Relaxed structures: CsCeCuS3

The amount of Rb in CsCeCuS3 was varied, by putting it in place of one Cs atom in cells of 36 and 24 atoms. In each cell the atoms and the lattice relaxed.

CsCeCuS3 (Cmcm), relaxed in HSE06:
{"group": "Cmcm", "cell": {"a": 4.045, "b": 15.391, "c": 10.368}, "sites": [["Ce", "4a", 0, 0, 0], ["Cs", "4c", 0, 0.259, 0.75], ["Cu", "4c", 0, 0.4675, 0.25], ["S", "4c", 0, 0.0528, 0.25], ["S", "8f", 0, 0.3893, 0.0592]]}

CsCeCuS3 (Cmcm), relaxed in r2SCAN:
{"group": "Cmcm", "cell": {"a": 4.05, "b": 15.327, "c": 10.465}, "sites": [["Ce", "4a", 0, 0, 0], ["Cs", "4c", 0, 0.2601, 0.75], ["Cu", "4c", 0, 0.4659, 0.25], ["S", "4c", 0, 0.0508, 0.25], ["S", "8f", 0, 0.3875, 0.0633]]}

CsCeCuS3 (Cmcm), relaxed in r2SCAN+SOC:
{"group": "Cmcm", "cell": {"a": 4.049, "b": 15.327, "c": 10.464}, "sites": [["Ce", "4a", 0, 0, 0], ["Cs", "4c", 0, 0.2601, 0.75], ["Cu", "4c", 0, 0.4659, 0.25], ["S", "4c", 0, 0.0509, 0.25], ["S", "8f", 0, 0.3875, 0.0633]]}

Rb substituting for Cs in CsCeCuS3 (Cmcm), 16.7% Rb, relaxed in HSE06:
{"group": "Amm2", "cell": {"a": 10.366, "b": 12.127, "c": 15.288}, "sites": [["Ce", "4c", 0.2504, 0, 0.6677], ["Ce", "8f", 0.2503, 0.1667, 0.1665], ["Cs", "2a", 0, 0, 0.4077], ["Cs", "4d", 0, 0.167, 0.9078], ["Cs", "4e", 0.5, 0.1666, 0.4258], ["Cu", "2a", 0, 0, 0.1333], ["Cu", "2b", 0.5, 0, 0.1985], ["Cu", "4d", 0, 0.1665, 0.6344], ["Cu", "4e", 0.5, 0.1669, 0.6988], ["Rb", "2b", 0.5, 0, 0.9251], ["S", "2a", 0, 0, 0.7203], ["S", "2b", 0.5, 0, 0.6138], ["S", "4c", 0.1915, 0, 0.055], ["S", "4c", 0.3094, 0, 0.2776], ["S", "4d", 0, 0.1664, 0.2193], ["S", "4e", 0.5, 0.1658, 0.1121], ["S", "8f", 0.191, 0.1662, 0.5558], ["S", "8f", 0.3104, 0.1668, 0.7788]]}

Rb substituting for Cs in CsCeCuS3 (Cmcm), 16.7% Rb, relaxed in PBEsol:
{"group": "Amm2", "cell": {"a": 10.313, "b": 11.993, "c": 14.965}, "sites": [["Ce", "4c", 0.2504, 0, 0.6678], ["Ce", "8f", 0.2503, 0.1668, 0.1665], ["Cs", "2a", 0, 0, 0.4074], ["Cs", "4d", 0, 0.1671, 0.9077], ["Cs", "4e", 0.5, 0.1661, 0.4262], ["Cu", "2a", 0, 0, 0.1345], ["Cu", "2b", 0.5, 0, 0.1977], ["Cu", "4d", 0, 0.1664, 0.6352], ["Cu", "4e", 0.5, 0.1671, 0.6978], ["Rb", "2b", 0.5, 0, 0.9241], ["S", "2a", 0, 0, 0.721], ["S", "2b", 0.5, 0, 0.6132], ["S", "4c", 0.1862, 0, 0.0525], ["S", "4c", 0.3144, 0, 0.2802], ["S", "4d", 0, 0.1666, 0.22], ["S", "4e", 0.5, 0.1657, 0.1113], ["S", "8f", 0.186, 0.166, 0.5532], ["S", "8f", 0.3156, 0.167, 0.7815]]}

Rb substituting for Cs in CsCeCuS3 (Cmcm), 16.7% Rb, relaxed in r2SCAN:
{"group": "Amm2", "cell": {"a": 10.461, "b": 12.143, "c": 15.216}, "sites": [["Ce", "4c", 0.2504, 0, 0.6678], ["Ce", "8f", 0.2504, 0.1668, 0.1665], ["Cs", "2a", 0, 0, 0.4066], ["Cs", "4d", 0, 0.1671, 0.9068], ["Cs", "4e", 0.5, 0.1663, 0.427], ["Cu", "2a", 0, 0, 0.1317], ["Cu", "2b", 0.5, 0, 0.2], ["Cu", "4d", 0, 0.1664, 0.6327], ["Cu", "4e", 0.5, 0.1668, 0.7005], ["Rb", "2b", 0.5, 0, 0.9254], ["S", "2a", 0, 0, 0.7183], ["S", "2b", 0.5, 0, 0.6159], ["S", "4c", 0.1874, 0, 0.0532], ["S", "4c", 0.3135, 0, 0.2794], ["S", "4d", 0, 0.1665, 0.2173], ["S", "4e", 0.5, 0.1656, 0.1139], ["S", "8f", 0.187, 0.1661, 0.554], ["S", "8f", 0.3146, 0.1668, 0.7807]]}

Rb substituting for Cs in CsCeCuS3 (Cmcm), 25% Rb, relaxed in HSE06:
24
Lattice="-2.0196 7.6136 0 8.0816 0.0008 0 -4.0408 -0.0004 -10.3651" pbc="T T T"
Ce -4.039 0.001 -10.36
Ce -0.001 0.009 -10.36
S -2.029 1.714 -9.742
S 2.029 1.706 -9.734
Cu -2.026 0.498 -7.774
Cu 2.027 0.474 -7.774
Rb -4.04 3.935 -7.774
Cs -0.001 3.948 -7.774
S -2.035 6.788 -7.774
S 2.037 6.777 -7.774
S -2.029 1.714 -5.806
S 2.029 1.706 -5.814
Ce -0.001 0.009 -5.188
Ce 4.042 0.002 -5.187
S -0.003 5.919 -4.573
S 4.045 5.915 -4.577
S 0 0.807 -2.592
S 4.041 0.808 -2.591
Cs 2.021 3.673 -2.593
Cs 6.062 3.673 -2.59
Cu 0.001 7.114 -2.589
Cu 4.042 7.115 -2.593
S 0.004 5.915 -0.606
S 4.038 5.92 -0.61

Rb substituting for Cs in CsCeCuS3 (Cmcm), 25% Rb, relaxed in PBEsol:
24
Lattice="-1.9974 7.4533 0 7.9925 0.0007 0 -3.9962 -0.0004 -10.3125" pbc="T T T"
Ce -3.994 0.002 -10.308
Ce -0.002 0.01 -10.307
S -2.006 1.719 -9.641
S 2.006 1.709 -9.631
Cu 2.002 0.449 -7.734
Cu -2.003 0.475 -7.734
Rb -3.995 3.838 -7.734
Cs -0.001 3.871 -7.734
S -2.015 6.633 -7.734
S 2.016 6.624 -7.734
S -2.006 1.719 -5.828
S 2.006 1.709 -5.838
Ce -0.002 0.01 -5.162
Ce 3.998 0.002 -5.161
S -0.003 5.756 -4.5
S 4.001 5.754 -4.499
S 0 0.801 -2.578
S 3.996 0.802 -2.578
Cs 1.999 3.593 -2.579
Cs 5.995 3.593 -2.577
Cu 0 6.978 -2.578
Cu 3.997 6.979 -2.578
S 0.005 5.753 -0.657
S 3.993 5.756 -0.657

Rb substituting for Cs in CsCeCuS3 (Cmcm), 25% Rb, relaxed in r2SCAN:
24
Lattice="-2.0223 7.5757 0 8.0927 0.001 0 -4.0463 -0.0005 -10.4606" pbc="T T T"
Ce -4.045 0.001 -10.455
Ce -0.002 0.011 -10.454
S -2.034 1.736 -9.788
S 2.033 1.727 -9.779
Cu -2.03 0.519 -7.845
Cu 2.03 0.496 -7.845
Rb -4.045 3.922 -7.845
Cs -0.002 3.946 -7.845
S -2.04 6.782 -7.845
S 2.043 6.769 -7.845
S -2.034 1.736 -5.903
S 2.033 1.727 -5.912
Ce -0.002 0.011 -5.237
Ce 4.048 0.002 -5.235
S -0.003 5.863 -4.573
S 4.052 5.859 -4.577
S 0 0.773 -2.615
S 4.046 0.773 -2.615
Cs 2.024 3.638 -2.617
Cs 6.07 3.639 -2.614
Cu 0.001 7.054 -2.614
Cu 4.047 7.055 -2.617
S 0.006 5.859 -0.653
S 4.043 5.864 -0.657
